Crystal record: ThZnSe3 (Cmcm)

This crystal was built from ThMnSe3 (Cmcm) by replacing Mn by Zn.

The DFT code relaxed the cell in PBEsol, with the DFT code's soft PAW datasets, plane waves to 420 eV, Gaussian smearing of 0.1 eV. That geometry also served for the hybrid HSE06 and r2SCAN. A copy was also relaxed with the machine-learned potential SevenNet-l3i5.

Computing times, on virtual CPUs of a shared Intel Xeon (Granite Rapids) server
Method | k-points | One run
PBEsol | 9×9×4 | 3.7 min on 2 CPUs
r2SCAN | 9×9×4 | 6.3 min on 1 CPU
HSE06 | 5×5×2 | 2.2 min on 8 CPUs
SevenNet-l3i5 | n/a | under 1 s on 1 CPU
One run is the wall time to compute the 10-atom cell from scratch, at fixed geometry with those k-points, plus any analysis of its bands, orbitals and charges, which differs between methods.

A machine-learned potential finds that this structure, once disturbed, distorts and gains at least 19 meV per atom. Spin-orbit coupling is left out of the properties listed below, though the crystal holds Th.

The crystal is orthorhombic, Cmcm (No. 63), with a = 4.045 Å, b = 12.523 Å, c = 9.025 Å. Its sites are Zn 4a (0, 0, 0); Se 4c (0, 0.0802, 3/4), 8f (0, 0.6438, 0.054); Th 4c (0, 0.2461, 1/4). Th has 8 Se at 2.97 to 3.07 Å; Zn has 6 Se at 2.47 to 2.75 Å.

Property | Method and value
Band gap (eV) | PBEsol gives 0.67, HSE06 gives 1.60, r2SCAN gives 1.21
Formation energy (eV/atom) | PBEsol gives −1.239, SevenNet-l3i5 gives −1.224
Volume per atom (Å³) | PBEsol gives 22.86, SevenNet-l3i5 gives 24.19
Bulk modulus (GPa) | SevenNet-l3i5 gives 68
Harmonic-mean electron mass (m_e) | PBEsol gives 0.196, r2SCAN gives 0.291
Harmonic-mean hole mass (m_e) | PBEsol gives 0.26, r2SCAN gives 0.32

In PBEsol the gap is direct; the valence edge is mainly Se p; the conduction edge is mainly Zn s and Th d.

At 0 K, SevenNet-l3i5 finds it unstable, with imaginary vibration at the zone centre (down to 77i cm⁻¹).